Relaxed structures: HfC

One point defect at a time was put into HfC: C vacancy; Hf interstitial; B interstitial. The perfect cell has 32 atoms. Its lattice was held, and the atoms relaxed.

A neutral C vacancy in HfC (Fm-3m), 32-atom cell, relaxed in r2SCAN (VASP):
{"group": "Im-3m", "cell": {"a": 9.268}, "sites": [["C", "6b", 0, 0, 0.5], ["C", "24h", 0, 0.2489, 0.2489], ["Hf", "8c", 0.25, 0.25, 0.25], ["Hf", "12d", 0, 0.25, 0.5], ["Hf", "12e", 0, 0, 0.2587]]}

A neutral C vacancy in HfC (Fm-3m), 32-atom cell, relaxed in PBE (VASP):
{"group": "Im-3m", "cell": {"a": 9.294}, "sites": [["C", "6b", 0, 0, 0.5], ["C", "24h", 0, 0.2489, 0.2489], ["Hf", "8c", 0.25, 0.25, 0.25], ["Hf", "12d", 0, 0.25, 0.5], ["Hf", "12e", 0, 0, 0.2585]]}

A neutral Hf interstitial in HfC (Fm-3m), 32-atom cell, relaxed in r2SCAN (VASP):
{"group": "I-43m", "cell": {"a": 9.268}, "sites": [["C", "8c", 0.1274, 0.1274, 0.1274], ["C", "24g", 0.118, 0.3716, 0.3716], ["Hf", "2a", 0, 0, 0], ["Hf", "8c", 0.1534, 0.1534, 0.8466], ["Hf", "24g", 0.1198, 0.1198, 0.373]]}

A neutral Hf interstitial in HfC (Fm-3m), 32-atom cell, relaxed in PBE (VASP):
{"group": "I-43m", "cell": {"a": 9.294}, "sites": [["C", "8c", 0.1276, 0.1276, 0.1276], ["C", "24g", 0.1174, 0.3714, 0.3714], ["Hf", "2a", 0, 0, 0], ["Hf", "8c", 0.1539, 0.1539, 0.8461], ["Hf", "24g", 0.1195, 0.1195, 0.3729]]}

A neutral B interstitial in HfC (Fm-3m), 32-atom cell, relaxed in r2SCAN (VASP):
{"group": "I-43m", "cell": {"a": 9.268}, "sites": [["B", "2a", 0, 0, 0], ["C", "8c", 0.1126, 0.1126, 0.1126], ["C", "24g", 0.1209, 0.3724, 0.3724], ["Hf", "8c", 0.1399, 0.1399, 0.8601], ["Hf", "24g", 0.1214, 0.1214, 0.374]]}

A neutral B interstitial in HfC (Fm-3m), 32-atom cell, relaxed in PBE (VASP):
{"group": "I-43m", "cell": {"a": 9.294}, "sites": [["B", "2a", 0, 0, 0], ["C", "8c", 0.1121, 0.1121, 0.1121], ["C", "24g", 0.1206, 0.3723, 0.3723], ["Hf", "8c", 0.1401, 0.1401, 0.8599], ["Hf", "24g", 0.1214, 0.1214, 0.3738]]}
